Relaxed structures: PdNb2S6

One point defect at a time was put into PdNb2S6: S vacancy (site 1 of 3); Nb vacancy. The perfect cell has 27 atoms. Its lattice was held, and the atoms relaxed.

A neutral S vacancy (site 1 of 3) in PdNb2S6 (C2/m), 27-atom cell, relaxed in r2SCAN+rVV10:
26
Lattice="-5.9468 4.9165 -0.0454 5.9468 4.9165 0.0454 4.4096 0 -8.9455" pbc="T T T"
Pd 4.417 0.073 -8.932
Pd 4.417 6.482 -8.932
S 0.511 4.9 -7.844
S 6.458 6.572 -7.799
S 6.214 3.278 -7.719
S -2.447 5.026 -6.835
S 3.5 6.446 -6.79
Nb -0.636 3.278 -6.393
Nb 5.398 5.027 -6.191
Nb -0.548 6.445 -6.236
S 0.605 1.696 -4.864
S 0.605 4.859 -4.864
S 0.483 8.194 -4.807
S 3.931 8.194 -4.161
S 3.91 1.673 -4.123
S 3.91 4.882 -4.123
Nb -0.922 4.909 -2.676
Nb 5.044 3.278 -2.552
Nb 5.025 6.562 -2.631
S 0.89 3.278 -2.213
S 6.851 4.937 -2.103
S 0.904 6.534 -2.148
S -2.081 3.278 -1.223
S 3.922 4.93 -1.093
S -2.024 6.542 -1.139
Pd -0.079 3.278 -0.059

A neutral S vacancy (site 1 of 3) in PdNb2S6 (C2/m), 27-atom cell, relaxed in rVV10:
26
Lattice="-5.9685 4.961 -0.0453 5.9685 4.961 0.0453 4.4268 0 -9.0673" pbc="T T T"
Pd 4.431 0.078 -9.052
Pd 4.431 6.537 -9.052
S 0.541 4.946 -7.948
S 6.51 6.629 -7.902
S 6.265 3.307 -7.823
S -2.462 5.074 -6.918
S 3.507 6.501 -6.873
Nb -0.622 3.307 -6.478
Nb 5.429 5.071 -6.28
Nb -0.54 6.505 -6.325
S 0.629 1.709 -4.928
S 0.629 4.906 -4.928
S 0.503 8.268 -4.874
S 3.913 1.689 -4.186
S 3.913 4.925 -4.186
S 3.93 8.268 -4.219
Nb -0.937 4.956 -2.71
Nb 5.031 6.62 -2.665
Nb 5.054 3.307 -2.588
S 0.897 3.307 -2.245
S 0.913 6.594 -2.182
S 6.882 4.982 -2.137
S -2.117 3.307 -1.239
S -2.062 6.603 -1.162
S 3.906 4.972 -1.116
Pd -0.085 3.307 -0.047

A neutral Nb vacancy in PdNb2S6 (C2/m), 27-atom cell, relaxed in r2SCAN+rVV10:
26
Lattice="-5.9468 4.9165 -0.0454 5.9468 4.9165 0.0454 4.4096 0 -8.9455" pbc="T T T"
Pd 4.516 3.278 -8.899
S 0.532 4.92 -7.872
S 6.479 6.552 -7.826
S 6.492 3.278 -7.587
S -2.459 4.854 -6.947
S 3.488 6.618 -6.902
S 3.424 3.278 -6.846
Nb -0.569 3.278 -6.415
Nb 5.191 4.985 -6.386
Nb -0.755 6.487 -6.432
S 0.511 5.034 -4.926
S 6.458 6.438 -4.881
S 3.872 1.66 -4.215
S 3.872 4.896 -4.215
S -1.873 3.278 -4.146
S 5.148 3.278 -3.999
Nb -0.742 4.98 -2.6
Nb 5.205 6.492 -2.554
S 1.077 0.104 -2.164
S 1.077 6.451 -2.164
S 1.04 3.278 -2.103
S -1.962 6.469 -1.188
S -1.865 3.278 -1.143
S 3.985 5.003 -1.143
Pd -5.875 4.931 -0.123
Pd 0.072 6.541 -0.077

A neutral Nb vacancy in PdNb2S6 (C2/m), 27-atom cell, relaxed in rVV10:
26
Lattice="-5.9685 4.961 -0.0453 5.9685 4.961 0.0453 4.4268 0 -9.0673" pbc="T T T"
Pd 4.542 3.307 -9.01
S 0.555 4.964 -7.979
S 6.523 6.611 -7.934
S 6.546 3.307 -7.663
S 3.49 6.681 -6.994
S 3.49 9.856 -6.994
S 3.428 3.307 -6.927
Nb -0.564 3.307 -6.506
Nb 5.215 5.033 -6.47
Nb -0.753 6.543 -6.515
S 0.534 5.081 -4.994
S 6.502 6.494 -4.949
S 3.867 1.666 -4.273
S 3.867 4.948 -4.273
S -1.885 3.307 -4.198
S 5.168 3.307 -4.04
Nb -0.741 5.028 -2.633
Nb 5.228 6.548 -2.588
S 1.086 0.082 -2.213
S 1.086 6.533 -2.213
S 1.062 3.307 -2.126
S -1.884 3.307 -1.156
S 3.966 5.052 -1.169
S -2.003 6.524 -1.214
Pd -5.903 4.963 -0.133
Pd 0.065 6.612 -0.088
